Relaxed structures: Ta3Ti2C5

In Ta3Ti2C5, every Ti atom was replaced by Nb or Hf. Each began in the structure of Ta3Ti2C5, and the atoms and the lattice relaxed within its symmetry.

Ta3Ti2C5 (C2/m), relaxed in PBE (VASP):
{"group": "C2/m", "cell": {"a": 9.881, "b": 4.437, "c": 6.988, "beta": 134.96}, "sites": [["C", "2c", 0, 0, 0.5], ["C", "4i", 0.1019, 0.5, 0.3028], ["C", "4i", 0.1965, 0, 0.0978], ["Ta", "2d", 0, 0.5, 0.5], ["Ta", "4i", 0.2007, 0.5, 0.1036], ["Ti", "4i", 0.1009, 0, 0.2991]]}

Ta3Ti2C5 (C2/m), relaxed in revTPSS (VASP):
{"group": "C2/m", "cell": {"a": 9.836, "b": 4.416, "c": 6.956, "beta": 134.96}, "sites": [["C", "2c", 0, 0, 0.5], ["C", "4i", 0.1021, 0.5, 0.303], ["C", "4i", 0.1962, 0, 0.0975], ["Ta", "2d", 0, 0.5, 0.5], ["Ta", "4i", 0.2008, 0.5, 0.1031], ["Ti", "4i", 0.1007, 0, 0.2992]]}

Ta3Nb2C5 (C2/m), relaxed in PBE (VASP):
{"group": "C2/m", "cell": {"a": 10.026, "b": 4.473, "c": 7.09, "beta": 134.98}, "sites": [["C", "2c", 0, 0, 0.5], ["C", "4i", 0.0984, 0.5, 0.8991], ["C", "4i", 0.2026, 0, 0.3037], ["Nb", "4i", 0.0999, 0, 0.9017], ["Ta", "2d", 0, 0.5, 0.5], ["Ta", "4i", 0.2013, 0.5, 0.3]]}

Ta3Hf2C5 (C2/m), relaxed in revTPSS (VASP):
{"group": "C2/m", "cell": {"a": 10.079, "b": 4.523, "c": 7.124, "beta": 134.95}, "sites": [["C", "2c", 0, 0, 0.5], ["C", "4i", 0.0963, 0.5, 0.8962], ["C", "4i", 0.203, 0, 0.3063], ["Hf", "4i", 0.0998, 0, 0.9014], ["Ta", "2d", 0, 0.5, 0.5], ["Ta", "4i", 0.2024, 0.5, 0.3015]]}

Ta3Hf2C5 (C2/m), held on the lattice of Ta3Ti2C5, relaxed in PBE (VASP):
{"group": "C2/m", "cell": {"a": 9.881, "b": 4.437, "c": 6.988, "beta": 134.96}, "sites": [["C", "2c", 0, 0, 0.5], ["C", "4i", 0.0964, 0.5, 0.2964], ["C", "4i", 0.2029, 0, 0.0998], ["Hf", "4i", 0.0999, 0, 0.2984], ["Ta", "2d", 0, 0.5, 0.5], ["Ta", "4i", 0.2021, 0.5, 0.1034]]}
